Relaxed structures: SrPdNiZn

One point defect at a time was put into SrPdNiZn: Pd-on-Ni antisite; Zn-on-Pd antisite. The perfect cell has 32 atoms. Its lattice was held, and the atoms relaxed.

SrPdNiZn (R3m), relaxed in r2SCAN:
{"group": "R3m", "cell": {"a": 4.288, "c": 15.598}, "sites": [["Ni", "3a", 0, 0, 0.187], ["Pd", "3a", 0, 0, 0.8076], ["Sr", "3a", 0, 0, 0.0003], ["Zn", "3a", 0, 0, 0.5057]]}

SrPdNiZn (R3m), relaxed in PBEsol:
{"group": "R3m", "cell": {"a": 4.263, "c": 15.384}, "sites": [["Ni", "3a", 0, 0, 0.1877], ["Pd", "3a", 0, 0, 0.8068], ["Sr", "3a", 0, 0, 0.0004], ["Zn", "3a", 0, 0, 0.5057]]}

SrPdNiZn (R3m), relaxed in r2SCAN+rVV10:
{"group": "R3m", "cell": {"a": 4.266, "c": 15.48}, "sites": [["Ni", "3a", 0, 0, 0.1878], ["Pd", "3a", 0, 0, 0.8065], ["Sr", "3a", 0, 0, 0.0001], ["Zn", "3a", 0, 0, 0.5062]]}

A neutral Pd-on-Ni antisite in SrPdNiZn (R3m), 32-atom cell, relaxed in r2SCAN:
{"group": "R3m", "cell": {"a": 8.575, "c": 31.196}, "sites": [["Ni", "3a", 0, 0, 0.9071], ["Ni", "9b", 0.0002, 0.5001, 0.9065], ["Ni", "9b", 0.167, 0.3339, 0.74], ["Pd", "3a", 0, 0, 0.0973], ["Pd", "3a", 0, 0, 0.3982], ["Pd", "3a", 0, 0, 0.5951], ["Pd", "9b", 0.0001, 0.5001, 0.5964], ["Pd", "9b", 0.1696, 0.3392, 0.431], ["Sr", "3a", 0, 0, 0.0003], ["Sr", "3a", 0, 0, 0.4984], ["Sr", "9b", 0.0004, 0.5002, 0.5004], ["Sr", "9b", 0.1678, 0.3356, 0.3331], ["Zn", "3a", 0, 0, 0.2476], ["Zn", "3a", 0, 0, 0.7469], ["Zn", "9b", 0.0034, 0.5017, 0.7477], ["Zn", "9b", 0.1668, 0.3335, 0.5804]]}

A neutral Pd-on-Ni antisite in SrPdNiZn (R3m), 32-atom cell, relaxed in PBEsol:
{"group": "R3m", "cell": {"a": 8.526, "c": 30.767}, "sites": [["Ni", "3a", 0, 0, 0.9066], ["Ni", "9b", 0.0002, 0.5001, 0.9062], ["Ni", "9b", 0.1669, 0.3337, 0.7397], ["Pd", "3a", 0, 0, 0.0977], ["Pd", "3a", 0, 0, 0.3981], ["Pd", "3a", 0, 0, 0.5956], ["Pd", "9b", 0.0002, 0.5001, 0.5969], ["Pd", "9b", 0.1694, 0.3388, 0.4314], ["Sr", "3a", 0, 0, 0.0002], ["Sr", "3a", 0, 0, 0.4985], ["Sr", "9b", 0.0003, 0.5001, 0.5003], ["Sr", "9b", 0.1679, 0.3358, 0.333], ["Zn", "3a", 0, 0, 0.2476], ["Zn", "3a", 0, 0, 0.7469], ["Zn", "9b", 0.0032, 0.5016, 0.7477], ["Zn", "9b", 0.1668, 0.3335, 0.5803]]}

A neutral Pd-on-Ni antisite in SrPdNiZn (R3m), 32-atom cell, relaxed in r2SCAN+rVV10:
{"group": "R3m", "cell": {"a": 8.532, "c": 30.961}, "sites": [["Ni", "3a", 0, 0, 0.9066], ["Ni", "9b", 0.0002, 0.5001, 0.9061], ["Ni", "9b", 0.1669, 0.3338, 0.7396], ["Pd", "3a", 0, 0, 0.0979], ["Pd", "3a", 0, 0, 0.3977], ["Pd", "3a", 0, 0, 0.5956], ["Pd", "9b", 0.0002, 0.5001, 0.597], ["Pd", "9b", 0.1695, 0.3389, 0.4316], ["Sr", "3a", 0, 0, 0.0004], ["Sr", "3a", 0, 0, 0.4985], ["Sr", "9b", 0.0003, 0.5002, 0.5005], ["Sr", "9b", 0.1681, 0.3362, 0.3331], ["Zn", "3a", 0, 0, 0.2474], ["Zn", "3a", 0, 0, 0.7466], ["Zn", "9b", 0.0034, 0.5017, 0.7475], ["Zn", "9b", 0.1668, 0.3335, 0.5801]]}

A neutral Zn-on-Pd antisite in SrPdNiZn (R3m), 32-atom cell, relaxed in r2SCAN:
{"group": "R3m", "cell": {"a": 8.575, "c": 31.196}, "sites": [["Ni", "3a", 0, 0, 0.4066], ["Ni", "3a", 0, 0, 0.9059], ["Ni", "9b", 0.1668, 0.3337, 0.2398], ["Ni", "9b", 0.171, 0.342, 0.7405], ["Pd", "3a", 0, 0, 0.5965], ["Pd", "9b", 0.1668, 0.3337, 0.4295], ["Pd", "9b", 0.1671, 0.3341, 0.9296], ["Sr", "3a", 0, 0, 0.5], ["Sr", "3a", 0, 0, 0.9978], ["Sr", "9b", 0.0008, 0.5004, 0.9998], ["Sr", "9b", 0.0067, 0.5033, 0.5008], ["Zn", "3a", 0, 0, 0.095], ["Zn", "3a", 0, 0, 0.2461], ["Zn", "3a", 0, 0, 0.7489], ["Zn", "9b", 0.0002, 0.5001, 0.2474], ["Zn", "9b", 0.0004, 0.5002, 0.7462]]}

A neutral Zn-on-Pd antisite in SrPdNiZn (R3m), 32-atom cell, relaxed in PBEsol:
{"group": "R3m", "cell": {"a": 8.526, "c": 30.767}, "sites": [["Ni", "3a", 0, 0, 0.4061], ["Ni", "3a", 0, 0, 0.9058], ["Ni", "9b", 0.1668, 0.3336, 0.2394], ["Ni", "9b", 0.1706, 0.3411, 0.7401], ["Pd", "3a", 0, 0, 0.5968], ["Pd", "9b", 0.1668, 0.3335, 0.43], ["Pd", "9b", 0.1671, 0.3341, 0.9301], ["Sr", "3a", 0, 0, 0.5], ["Sr", "3a", 0, 0, 0.9981], ["Sr", "9b", 0.0009, 0.5004, 0.9997], ["Sr", "9b", 0.0071, 0.5035, 0.5007], ["Zn", "3a", 0, 0, 0.0957], ["Zn", "3a", 0, 0, 0.2459], ["Zn", "3a", 0, 0, 0.7486], ["Zn", "9b", 0.0002, 0.5001, 0.2474], ["Zn", "9b", 0.0002, 0.5001, 0.7463]]}

A neutral Zn-on-Pd antisite in SrPdNiZn (R3m), 32-atom cell, relaxed in r2SCAN+rVV10:
{"group": "R3m", "cell": {"a": 8.532, "c": 30.961}, "sites": [["Ni", "3a", 0, 0, 0.4062], ["Ni", "3a", 0, 0, 0.9057], ["Ni", "9b", 0.1669, 0.3337, 0.2393], ["Ni", "9b", 0.1708, 0.3415, 0.7401], ["Pd", "3a", 0, 0, 0.5971], ["Pd", "9b", 0.1668, 0.3336, 0.43], ["Pd", "9b", 0.1671, 0.3342, 0.9302], ["Sr", "3a", 0, 0, 0.5001], ["Sr", "3a", 0, 0, 0.9981], ["Sr", "9b", 0.0008, 0.5004, 0.9999], ["Sr", "9b", 0.0066, 0.5033, 0.5009], ["Zn", "3a", 0, 0, 0.0955], ["Zn", "3a", 0, 0, 0.2457], ["Zn", "3a", 0, 0, 0.7485], ["Zn", "9b", 0.0002, 0.5001, 0.2471], ["Zn", "9b", 0.0005, 0.5003, 0.746]]}
